Computed properties of Hf4C2SiGe (P-6m2)

The starting structure is a calculated one from the Open Quantum Materials Database.

Method
Our DFT code relaxed the cell in r2SCAN, with our DFT code's soft PAW datasets, plane waves to 500 eV, Gaussian smearing of 0.1 eV. A copy was also relaxed with PBEsol (our DFT code) and the machine-learned potential MACE-MPA-0.

Computing times, on virtual CPUs of a shared AMD EPYC server
Method | k-points | One run
r2SCAN (our DFT code) | 13×13×3 | 76 s on 1 CPU
r2SCAN (VASP) | 13×13×3 | not given
PBEsol (our DFT code) | 13×13×3 | 44 s on 1 CPU
rMS-RPBEl (VASP) | 13×13×3 | not given
r2SCAN+D3(BJ) (our DFT code) | 13×13×3 | 46 s on 1 CPU
HSE03 (our DFT code) | 12×12×3 | 55 s on 8 CPUs
HSE06 (our DFT code) | 12×12×3 | 54 s on 8 CPUs
MACE-MPA-0 | n/a | under 1 s on 1 CPU
One run is the wall time to compute the 8-atom cell from scratch, at fixed geometry with those k-points, plus any analysis of its bands, orbitals and charges, which differs between methods.

The formation energy's elemental references include diamond-cubic C. The density of states is a broadened average over interpolated bands, and can be 20% or more from the value at the Fermi level itself.

Structure
The crystal is hexagonal (P-6m2). Its primitive cell in POSCAR format:
Hf4C2SiGe
1.0
3.28 0 0
-1.64 2.8405 0
0 0 13.4248
C Si Ge Hf
2 1 1 4
Direct
0.6667 0.3333 0.2512
0.6667 0.3333 0.7488
0.3333 0.6667 0.5
0 0 0
0 0 0.3463
0 0 0.6537
0.3333 0.6667 0.1584
0.3333 0.6667 0.8416

Properties
Property | r2SCAN | PBEsol | MACE-MPA-0
Formation energy (eV/atom) | −0.895 | −0.879 | −0.835
Volume per atom (Å³) | 15.63 | 15.32 | 15.79
Bulk modulus (GPa) | n/a | 169 | 168
Density of states at E_F (states/eV per atom) | 0.32 | 0.31 | n/a
Shear modulus (GPa) | n/a | 109 | 95
Debye temperature from elasticity (K) | n/a | 411 | 388
Highest phonon at Γ (cm⁻¹) | n/a | 599 | 476

It has no band gap in r2SCAN, and the states at the Fermi level are mainly Hf d. It has none in HSE03 or HSE06 either.

Stability
At 0 K, PBEsol finds no imaginary vibration at the zone centre.